Magnetic moments of CsYV2O7 (Pmc21)

The starting structure is that of CsNdNb2O7 (Pmc21), with Nb replaced by V, and Nd replaced by Y.

Method
VASP relaxed the atoms and the lattice in PBE+U, with PBE PAW potentials (O, V_pv, Y_sv, Cs_sv), a 520 eV cutoff, Gaussian smearing of 0.05 eV, U = 3.25 eV on V d and 2×4×4 k-points along the computed cell's own vectors. r2SCAN was run once at that geometry, with no U, from the same starting spins. The spins are collinear and spin–orbit coupling is left out, so no moment has an orbital part. An atom's moment is the part within a sphere round it, so the atoms' moments needn't add up to the cell's.

Computing times, on virtual CPUs of a shared Intel Xeon server
Method | k-points | Work | Runs | Total CPU time
PBE+U (VASP) | 2×4×4 | 1 cell of 22 atoms, relaxed | 4 | 2.4 h
r2SCAN (VASP) | 2×4×4 | 1 cell of 22 atoms, fixed geometry | 1 | 83 min
A total includes any relaxation, mostly from another method's geometry, and further runs for band edges, spin states, other properties or references, whose cells and meshes can differ.

The PBE+U formation energy is against the pure elements, each relaxed by the same method but with no U on V. It includes the fitted corrections of Wang et al. (2021) that the Materials Project uses: −0.687 eV for each O and −1.700 eV for each V. In a test on known compounds, such values lay typically 0.05 eV per atom from measured enthalpies, and over 0.18 in one case of ten. It doesn't show whether the crystal is stable against other compounds.

Structure
The crystal is orthorhombic, Pmc21 (No. 26), with a = 10.783 Å, b = 5.249 Å, c = 5.419 Å. These and the sites are of the conventional cell, and the computed one has 22 atoms.

Element | Site | Position | Spin moment in PBE+U (μB) | Spin moment in r2SCAN (μB)
O | 4c | 0.1390, 0.0453, 0.0062 | 0.00 | 0.00
O | 2a | 0, 0.6657, 0.1942 | 0.00 | 0.00
O | 4c | 0.3458, 0.1930, 0.7434 | 0.00 | 0.00
O | 4c | 0.1934, 0.4458, 0.4192 | 0.00 | 0.00
V | 4c | 0.1945, 0.7407, 0.2580 | 0.00 | 0.00
Y | 2a | 0, 0.2437, 0.2881 | 0.00 | 0.00
Cs | 2b | 1/2, 0.2687, 0.2533 | 0.00 | 0.00

Results
Net spin moment of the 22-atom cell: PBE+U gives 0.00 μB, r2SCAN gives 0.00 μB
Formation energy: PBE+U gives −2.754 eV/atom
Volume: PBE+U gives 13.94 Å³ per atom

In PBE+U the state given has no atom with a moment of 0.1 μB or more, and a gap at the computed k-points. Its spins started with sizes of 3 μB on V. The crystal was first relaxed from a start with parallel spins, and two other patterns of signs were then tried at that geometry. Both ended with much the same moments as the first. An order that wasn't tried may lie lower. The relaxation kept the symmetry of the atoms and their starting spins. Any distortions of under 0.02 Å were then averaged out.